Relaxed structures: Cs2SiF6

In Cs2SiF6, every Si atom was replaced by Ge or Sn. Each began in the structure of Cs2SiF6, and the atoms and the lattice relaxed within its symmetry.

Cs2SiF6 (Fm-3m), relaxed in r2SCAN+D3(BJ)-ATM (our DFT code):
{"group": "Fm-3m", "cell": {"a": 8.834}, "sites": [["Cs", "8c", 0.25, 0.25, 0.25], ["F", "24e", 0, 0, 0.1923], ["Si", "4a", 0, 0, 0]]}

Cs2GeF6 (Fm-3m), relaxed in r2SCAN (our DFT code):
{"group": "Fm-3m", "cell": {"a": 8.984}, "sites": [["Cs", "8c", 0.25, 0.25, 0.25], ["F", "24e", 0, 0, 0.2012], ["Ge", "4a", 0, 0, 0]]}

Cs2GeF6 (Fm-3m), relaxed in LDA (GPAW):
{"group": "Fm-3m", "cell": {"a": 8.607}, "sites": [["Cs", "8c", 0.25, 0.25, 0.25], ["F", "24e", 0, 0, 0.21], ["Ge", "4a", 0, 0, 0]]}

Cs2SnF6 (Fm-3m), relaxed in LDA (GPAW):
{"group": "Fm-3m", "cell": {"a": 8.739}, "sites": [["Cs", "8c", 0.25, 0.25, 0.25], ["F", "24e", 0, 0, 0.224], ["Sn", "4a", 0, 0, 0]]}

Cs2SnF6 (Fm-3m), relaxed in r2SCAN+D3(BJ)-ATM (our DFT code):
{"group": "Fm-3m", "cell": {"a": 9.105}, "sites": [["Cs", "8c", 0.25, 0.25, 0.25], ["F", "24e", 0, 0, 0.2167], ["Sn", "4a", 0, 0, 0]]}

Cs2GeF6 (Fm-3m), held on the lattice of Cs2SiF6, relaxed in r2SCAN (our DFT code):
{"group": "Fm-3m", "cell": {"a": 8.885}, "sites": [["Cs", "8c", 0.25, 0.25, 0.25], ["F", "24e", 0, 0, 0.2033], ["Ge", "4a", 0, 0, 0]]}

Cs2GeF6 (Fm-3m), held on the lattice of Cs2SiF6, relaxed in LDA (GPAW):
{"group": "Fm-3m", "cell": {"a": 8.528}, "sites": [["Cs", "8c", 0.25, 0.25, 0.25], ["F", "24e", 0, 0, 0.2119], ["Ge", "4a", 0, 0, 0]]}
